Relaxed structures: RbLiSnCl6

Hydrostatic pressure was applied to RbLiSnCl6. The atoms and the lattice relaxed at each pressure.

RbLiSnCl6 (P312), relaxed in r2SCAN:
{"group": "P312", "cell": {"a": 6.528, "c": 7.352}, "sites": [["Cl", "6l", 0.3731, 0.0136, 0.692], ["Li", "1d", "1/3", "2/3", 0.5], ["Rb", "1a", 0, 0, 0], ["Sn", "1f", "2/3", "1/3", 0.5]]}

RbLiSnCl6 (P312), at 1 GPa, relaxed in r2SCAN:
{"group": "P312", "cell": {"a": 6.444, "c": 7.108}, "sites": [["Cl", "6l", 0.3729, 0.0098, 0.6989], ["Li", "1d", "1/3", "2/3", 0.5], ["Rb", "1a", 0, 0, 0], ["Sn", "1f", "2/3", "1/3", 0.5]]}

RbLiSnCl6 (P312), at 1 GPa, relaxed in PBEsol:
{"group": "P312", "cell": {"a": 6.403, "c": 7.041}, "sites": [["Cl", "6l", 0.3726, 0.007, 0.7007], ["Li", "1d", "1/3", "2/3", 0.5], ["Rb", "1a", 0, 0, 0], ["Sn", "1f", "2/3", "1/3", 0.5]]}

RbLiSnCl6 (P312), at 1 GPa, relaxed in r2SCAN+D3(BJ):
{"group": "P312", "cell": {"a": 6.41, "c": 7.0}, "sites": [["Cl", "6l", 0.3733, 0.0081, 0.7021], ["Li", "1d", "1/3", "2/3", 0.5], ["Rb", "1a", 0, 0, 0], ["Sn", "1f", "2/3", "1/3", 0.5]]}

RbLiSnCl6 (P312), at 2 GPa, relaxed in r2SCAN:
{"group": "P312", "cell": {"a": 6.397, "c": 6.885}, "sites": [["Cl", "6l", 0.375, 0.0071, 0.7057], ["Li", "1d", "1/3", "2/3", 0.5], ["Rb", "1a", 0, 0, 0], ["Sn", "1f", "2/3", "1/3", 0.5]]}

RbLiSnCl6 (P312), at 2 GPa, relaxed in PBEsol:
{"group": "P312", "cell": {"a": 6.355, "c": 6.812}, "sites": [["Cl", "6l", 0.3751, 0.0042, 0.708], ["Li", "1d", "1/3", "2/3", 0.5], ["Rb", "1a", 0, 0, 0], ["Sn", "1f", "2/3", "1/3", 0.5]]}

RbLiSnCl6 (P312), at 2 GPa, relaxed in r2SCAN+D3(BJ):
{"group": "P312", "cell": {"a": 6.381, "c": 6.756}, "sites": [["Cl", "6l", 0.377, 0.0058, 0.7099], ["Li", "1d", "1/3", "2/3", 0.5], ["Rb", "1a", 0, 0, 0], ["Sn", "1f", "2/3", "1/3", 0.5]]}

RbLiSnCl6 (P312), at 3 GPa, relaxed in r2SCAN:
{"group": "P312", "cell": {"a": 6.38, "c": 6.649}, "sites": [["Cl", "6l", 0.3794, 0.0051, 0.7135], ["Li", "1d", "1/3", "2/3", 0.5], ["Rb", "1a", 0, 0, 0], ["Sn", "1f", "2/3", "1/3", 0.5]]}

RbLiSnCl6 (P312), at 3 GPa, relaxed in PBEsol:
{"group": "P312", "cell": {"a": 6.344, "c": 6.556}, "sites": [["Cl", "6l", 0.3806, 0.0023, 0.717], ["Li", "1d", "1/3", "2/3", 0.5], ["Rb", "1a", 0, 0, 0], ["Sn", "1f", "2/3", "1/3", 0.5]]}

RbLiSnCl6 (P312), at 3 GPa, relaxed in r2SCAN+D3(BJ):
{"group": "P312", "cell": {"a": 6.376, "c": 6.504}, "sites": [["Cl", "6l", 0.3826, 0.0041, 0.7187], ["Li", "1d", "1/3", "2/3", 0.5], ["Rb", "1a", 0, 0, 0], ["Sn", "1f", "2/3", "1/3", 0.5]]}

RbLiSnCl6 (P312), at 4 GPa, relaxed in r2SCAN:
{"group": "P312", "cell": {"a": 6.375, "c": 6.426}, "sites": [["Cl", "6l", 0.3845, 0.0036, 0.7215], ["Li", "1d", "1/3", "2/3", 0.5], ["Rb", "1a", 0, 0, 0], ["Sn", "1f", "2/3", "1/3", 0.5]]}

RbLiSnCl6 (P312), at 4 GPa, relaxed in PBEsol:
{"group": "P312", "cell": {"a": 6.341, "c": 6.321}, "sites": [["Cl", "6l", 0.3865, 0.0008, 0.7258], ["Li", "1d", "1/3", "2/3", 0.5], ["Rb", "1a", 0, 0, 0], ["Sn", "1f", "2/3", "1/3", 0.5]]}

RbLiSnCl6 (P312), at 4 GPa, relaxed in r2SCAN+D3(BJ):
{"group": "P312", "cell": {"a": 6.364, "c": 6.314}, "sites": [["Cl", "6l", 0.3867, 0.0026, 0.7256], ["Li", "1d", "1/3", "2/3", 0.5], ["Rb", "1a", 0, 0, 0], ["Sn", "1f", "2/3", "1/3", 0.5]]}
